Relaxed structures: BaSrPd4As4

One point defect at a time was put into BaSrPd4As4: As vacancy (site 1 of 2); As vacancy (site 2 of 2). The perfect cell has 30 atoms. Its lattice was held, and the atoms relaxed.

A neutral As vacancy (site 1 of 2) in BaSrPd4As4 (C2/m), 30-atom cell, relaxed in PBE:
29
Lattice="5.6526 6.7382 -0.4118 -5.6526 6.7382 0.4118 -2.9633 0 8.5104" pbc="T T T"
Sr -0.042 4.509 0.026
Sr -0.042 8.968 0.026
Sr -5.509 6.738 0.45
Pd 2.829 6.738 0.568
Pd -3.289 4.445 1.23
Pd -3.289 9.031 1.23
As -1.944 6.738 1.518
As -2.057 2.238 1.703
As -2.057 11.238 1.703
As 0.445 2.14 2.565
As 0.445 11.336 2.565
Pd 1.952 4.021 3.092
Pd 1.952 9.455 3.092
Pd -3.885 6.738 3.168
Ba 4.047 6.738 3.819
Ba -1.297 4.663 4.162
Ba -1.297 8.813 4.162
Pd -4.726 4.444 5.62
Pd -4.726 9.032 5.62
As -3.575 6.738 5.769
Pd 1.012 6.738 5.754
As -3.542 2.214 5.931
As -3.542 11.262 5.931
As -1.025 2.227 6.833
As -1.025 11.25 6.833
As -1.23 6.738 6.868
Pd 0.143 4.428 7.267
Pd 0.143 9.048 7.267
Pd -5.401 6.738 7.5

A neutral As vacancy (site 2 of 2) in BaSrPd4As4 (C2/m), 30-atom cell, relaxed in PBE:
29
Lattice="5.6526 6.7382 -0.4118 -5.6526 6.7382 0.4118 -2.9633 0 8.5104" pbc="T T T"
Sr -0.122 4.605 0.05
Sr -0.122 8.871 0.05
Sr -5.533 6.738 0.461
Pd 2.393 6.738 0.94
Pd -3.411 4.052 1.144
Pd -3.411 9.424 1.144
As -1.887 2.137 1.628
As -1.887 11.339 1.628
As 0.616 2.233 2.548
As 0.616 11.243 2.548
As 0.522 6.738 2.675
Pd 1.768 4.5 2.887
Pd 1.768 8.977 2.887
Pd -4.249 6.738 3.712
Ba 4.089 6.738 3.844
Ba -1.479 4.538 4.176
Ba -1.479 8.938 4.176
Pd 0.99 6.738 5.333
Pd -4.624 4.481 5.604
Pd -4.624 8.995 5.604
As -3.472 2.249 5.89
As -3.472 11.227 5.89
As -3.371 6.738 6.057
As -0.951 2.231 6.85
As -0.935 6.738 6.935
As -0.951 11.246 6.85
Pd 0.322 4.45 7.195
Pd 0.322 9.027 7.195
Pd -5.489 6.738 7.362
